Relaxed structures: Ba3ZrTi2O9

One point defect at a time was put into Ba3ZrTi2O9: O vacancy (next to 2 Ti); Ba vacancy (site 2 of 2); O interstitial. The perfect cell has 30 atoms. Its lattice was held, and the atoms relaxed.

Ba3ZrTi2O9 (P-3m1), relaxed in PBEsol (VASP):
{"group": "P-3m1", "cell": {"a": 5.726, "c": 7.021}, "sites": [["Ba", "1b", 0, 0, 0.5], ["Ba", "2d", "1/3", "2/3", 0.1717], ["O", "3f", 0, 0.5, 0.5], ["O", "6i", 0.1718, 0.3437, 0.8261], ["Ti", "2d", "1/3", "2/3", 0.6621], ["Zr", "1a", 0, 0, 0]]}

A neutral O vacancy (next to 2 Ti) in Ba3ZrTi2O9 (P-3m1), 30-atom cell, spin-polarized, relaxed in PBEsol (VASP):
{"group": "C2/m", "cell": {"a": 9.917, "b": 5.726, "c": 14.042, "beta": 90.0}, "sites": [["Ba", "2a", 0, 0, 0], ["Ba", "2c", 0, 0, 0.5], ["Ba", "4i", 0.1639, 0.5, 0.8321], ["Ba", "4i", 0.1693, 0.5, 0.3392], ["O", "2d", 0, 0.5, 0.5], ["O", "4e", 0.25, 0.25, 0], ["O", "4f", 0.25, 0.25, 0.5], ["O", "4i", 0.1674, 0, 0.8357], ["O", "4i", 0.1761, 0, 0.3334], ["O", "8j", 0.0819, 0.2559, 0.6642], ["O", "8j", 0.0835, 0.2613, 0.1582], ["Ti", "4i", 0.1641, 0.5, 0.5794], ["Ti", "4i", 0.1818, 0.5, 0.0885], ["Zr", "4i", 0.0059, 0, 0.253]]}

A neutral Ba vacancy (site 2 of 2) in Ba3ZrTi2O9 (P-3m1), 30-atom cell, spin-polarized, relaxed in PBEsol (VASP):
29
Lattice="0 4.9585 2.8628 0 -4.9585 2.8628 14.0416 0 0" pbc="T T T"
Zr 0.076 0 0
Ba 3.459 0 0
Zr 6.993 0 0
Ba 10.527 0 0
O 12.773 -0.835 1.446
O 3.553 2.47 1.447
O 10.52 2.472 1.445
O 5.792 -0.852 1.476
O 1.233 0.857 1.484
O 8.232 0.851 1.475
O 5.792 -3.255 2.863
O 12.773 -3.289 2.863
Ti 4.506 -1.653 2.863
Ba 8.231 -1.653 2.863
Ti 11.826 -1.653 2.863
O 3.553 0.018 2.863
O 10.52 0.015 2.863
Ti 2.28 1.653 2.863
Ba 5.831 1.653 2.863
Ti 9.446 1.653 2.863
Ba 12.912 1.653 2.863
O 1.233 3.246 2.863
O 8.232 3.256 2.863
O 5.792 -0.852 4.25
O 1.233 0.857 4.242
O 12.773 -0.835 4.28
O 8.232 0.851 4.251
O 3.553 2.47 4.278
O 10.52 2.472 4.281

A neutral O interstitial in Ba3ZrTi2O9 (P-3m1), 30-atom cell, spin-polarized, relaxed in PBEsol (VASP):
{"group": "C2/m", "cell": {"a": 9.917, "b": 5.726, "c": 14.042, "beta": 90.0}, "sites": [["Ba", "4i", 0.0065, 0, 0.2465], ["Ba", "4i", 0.1656, 0.5, 0.9149], ["Ba", "4i", 0.1899, 0.5, 0.397], ["O", "2d", 0, 0.5, 0.5], ["O", "4i", 0.0038, 0.5, 0.2458], ["O", "4i", 0.1703, 0, 0.9138], ["O", "4i", 0.1769, 0, 0.4155], ["O", "8j", 0.0835, 0.2405, 0.5992], ["O", "8j", 0.0875, 0.2589, 0.0843], ["O", "8j", 0.2478, 0.2565, 0.7554], ["Ti", "4i", 0.1626, 0.5, 0.672], ["Ti", "4i", 0.1674, 0.5, 0.1646], ["Zr", "2a", 0, 0, 0], ["Zr", "2c", 0, 0, 0.5]]}
